Relaxed structures: HfSnO4

Hydrostatic pressure was applied to HfSnO4. The atoms and the lattice relaxed at each pressure.

HfSnO4 (I41/a), unstable to distortion according to a learned potential, relaxed in MS2 (VASP):
{"group": "I4_1/a", "origin": 2, "cell": {"a": 5.049, "c": 10.49}, "sites": [["Hf", "4b", 0, 0.25, 0.625], ["O", "16f", 0.2123, 0.4815, 0.7813], ["Sn", "4a", 0, 0.25, 0.125]]}

HfSnO4 (I41/a), at 4 GPa, relaxed in r2SCAN (VASP):
{"group": "I4_1/a", "origin": 2, "cell": {"a": 5.037, "c": 10.438}, "sites": [["Hf", "4b", 0, 0.25, 0.625], ["O", "16f", 0.2101, 0.4807, 0.7813], ["Sn", "4a", 0, 0.25, 0.125]]}

HfSnO4 (I41/a), at 4 GPa, relaxed in PBEsol (GPAW):
{"group": "I4_1/a", "origin": 2, "cell": {"a": 5.039, "c": 10.416}, "sites": [["Hf", "4b", 0, 0.25, 0.625], ["O", "16f", 0.2079, 0.4814, 0.7799], ["Sn", "4a", 0, 0.25, 0.125]]}

HfSnO4 (I41/a), at 4 GPa, relaxed in MS2 (VASP):
{"group": "I4_1/a", "origin": 2, "cell": {"a": 5.022, "c": 10.398}, "sites": [["Hf", "4b", 0, 0.25, 0.625], ["O", "16f", 0.2137, 0.483, 0.7798], ["Sn", "4a", 0, 0.25, 0.125]]}

HfSnO4 (I41/a), at 8 GPa, relaxed in r2SCAN (VASP):
{"group": "I4_1/a", "origin": 2, "cell": {"a": 5.012, "c": 10.358}, "sites": [["Hf", "4b", 0, 0.25, 0.625], ["O", "16f", 0.2115, 0.4821, 0.78], ["Sn", "4a", 0, 0.25, 0.125]]}

HfSnO4 (I41/a), at 8 GPa, relaxed in PBEsol (GPAW):
{"group": "I4_1/a", "origin": 2, "cell": {"a": 5.012, "c": 10.34}, "sites": [["Hf", "4b", 0, 0.25, 0.625], ["O", "16f", 0.2098, 0.483, 0.7786], ["Sn", "4a", 0, 0.25, 0.125]]}

HfSnO4 (I41/a), at 8 GPa, relaxed in MS2 (VASP):
{"group": "I4_1/a", "origin": 2, "cell": {"a": 4.997, "c": 10.316}, "sites": [["Hf", "4b", 0, 0.25, 0.625], ["O", "16f", 0.2152, 0.4844, 0.7785], ["Sn", "4a", 0, 0.25, 0.125]]}

HfSnO4 (I41/a), at 12 GPa, relaxed in r2SCAN (VASP):
{"group": "I4_1/a", "origin": 2, "cell": {"a": 4.989, "c": 10.284}, "sites": [["Hf", "4b", 0, 0.25, 0.625], ["O", "16f", 0.2129, 0.4834, 0.7788], ["Sn", "4a", 0, 0.25, 0.125]]}

HfSnO4 (I41/a), at 12 GPa, relaxed in PBEsol (GPAW):
{"group": "I4_1/a", "origin": 2, "cell": {"a": 4.988, "c": 10.269}, "sites": [["Hf", "4b", 0, 0.25, 0.625], ["O", "16f", 0.2114, 0.4845, 0.7774], ["Sn", "4a", 0, 0.25, 0.125]]}

HfSnO4 (I41/a), at 12 GPa, relaxed in MS2 (VASP):
{"group": "I4_1/a", "origin": 2, "cell": {"a": 4.974, "c": 10.242}, "sites": [["Hf", "4b", 0, 0.25, 0.625], ["O", "16f", 0.2168, 0.4858, 0.7772], ["Sn", "4a", 0, 0.25, 0.125]]}
